Relaxed structures: SiC

In SiC, one Si atom in 24 (site 1 of 3) was replaced by Al, Ga or In. All runs used one cell of 48 atoms, in which the atoms and the lattice relaxed.

Al substituting for Si (site 1 of 3) in SiC (P63mc), 1 in 24, relaxed in PBEsol (VASP):
{"group": "P3m1", "cell": {"a": 6.168, "c": 15.182}, "sites": [["Al", "1a", 0, 0, 0.8308], ["C", "1a", 0, 0, 0.0418], ["C", "1a", 0, 0, 0.7016], ["C", "1b", "1/3", "2/3", 0.3735], ["C", "1b", "1/3", "2/3", 0.8752], ["C", "1c", "2/3", "1/3", 0.2086], ["C", "1c", "2/3", "1/3", 0.5415], ["C", "3d", 0.0004, 0.5002, 0.7078], ["C", "3d", 0.0009, 0.5005, 0.0431], ["C", "3d", 0.1664, 0.3329, 0.2086], ["C", "3d", 0.1676, 0.3352, 0.5403], ["C", "3d", 0.3335, 0.1667, 0.3744], ["C", "3d", 0.3467, 0.1733, 0.8773], ["Si", "1a", 0, 0, 0.1667], ["Si", "1b", "1/3", "2/3", 0.0004], ["Si", "1b", "1/3", "2/3", 0.4982], ["Si", "1c", "2/3", "1/3", 0.3332], ["Si", "1c", "2/3", "1/3", 0.6663], ["Si", "3d", 0.0003, 0.5002, 0.1674], ["Si", "3d", 0.1662, 0.3323, 0.665], ["Si", "3d", 0.1665, 0.3331, 0.3331], ["Si", "3d", 0.3333, 0.1666, 0.4995], ["Si", "3d", 0.3357, 0.1678, 0.0001], ["Si", "3d", 0.5003, 0.0006, 0.8326]]}

Ga substituting for Si (site 1 of 3) in SiC (P63mc), 1 in 24, relaxed in PBEsol (VASP) (doubtful):
{"group": "P3m1", "cell": {"a": 6.168, "c": 15.193}, "sites": [["C", "1a", 0, 0, 0.0418], ["C", "1a", 0, 0, 0.7003], ["C", "1b", "1/3", "2/3", 0.3733], ["C", "1b", "1/3", "2/3", 0.8754], ["C", "1c", "2/3", "1/3", 0.2087], ["C", "1c", "2/3", "1/3", 0.5415], ["C", "3d", 0.0004, 0.5002, 0.7078], ["C", "3d", 0.001, 0.5005, 0.0434], ["C", "3d", 0.1664, 0.3328, 0.2087], ["C", "3d", 0.1677, 0.3354, 0.54], ["C", "3d", 0.3335, 0.1668, 0.3744], ["C", "3d", 0.3481, 0.174, 0.8777], ["Ga", "1a", 0, 0, 0.8297], ["Si", "1a", 0, 0, 0.1668], ["Si", "1b", "1/3", "2/3", 0.0008], ["Si", "1b", "1/3", "2/3", 0.4978], ["Si", "1c", "2/3", "1/3", 0.3332], ["Si", "1c", "2/3", "1/3", 0.6663], ["Si", "3d", 0.0004, 0.5002, 0.1676], ["Si", "3d", 0.1665, 0.333, 0.3331], ["Si", "3d", 0.1666, 0.3333, 0.6645], ["Si", "3d", 0.3334, 0.1667, 0.4993], ["Si", "3d", 0.3357, 0.1679, 0.0007], ["Si", "3d", 0.5, 0, 0.8325]]}

In substituting for Si (site 1 of 3) in SiC (P63mc), 1 in 24, relaxed in PBEsol (VASP):
{"group": "P3m1", "cell": {"a": 6.191, "c": 15.266}, "sites": [["C", "1a", 0, 0, 0.042], ["C", "1a", 0, 0, 0.6901], ["C", "1b", "1/3", "2/3", 0.3719], ["C", "1b", "1/3", "2/3", 0.8762], ["C", "1c", "2/3", "1/3", 0.2091], ["C", "1c", "2/3", "1/3", 0.5414], ["C", "3d", 0.0007, 0.5004, 0.7077], ["C", "3d", 0.0018, 0.5009, 0.0451], ["C", "3d", 0.1661, 0.3322, 0.2091], ["C", "3d", 0.1689, 0.3377, 0.5382], ["C", "3d", 0.3337, 0.1668, 0.3742], ["C", "3d", 0.3653, 0.1827, 0.8812], ["In", "1a", 0, 0, 0.8278], ["Si", "1a", 0, 0, 0.1672], ["Si", "1b", "1/3", "2/3", 0.0022], ["Si", "1b", "1/3", "2/3", 0.4955], ["Si", "1c", "2/3", "1/3", 0.3333], ["Si", "1c", "2/3", "1/3", 0.6662], ["Si", "3d", 0.0008, 0.5004, 0.1687], ["Si", "3d", 0.0008, 0.5004, 0.8329], ["Si", "3d", 0.1663, 0.3326, 0.333], ["Si", "3d", 0.1679, 0.3359, 0.662], ["Si", "3d", 0.3336, 0.1668, 0.4988], ["Si", "3d", 0.3382, 0.1691, 0.0031]]}
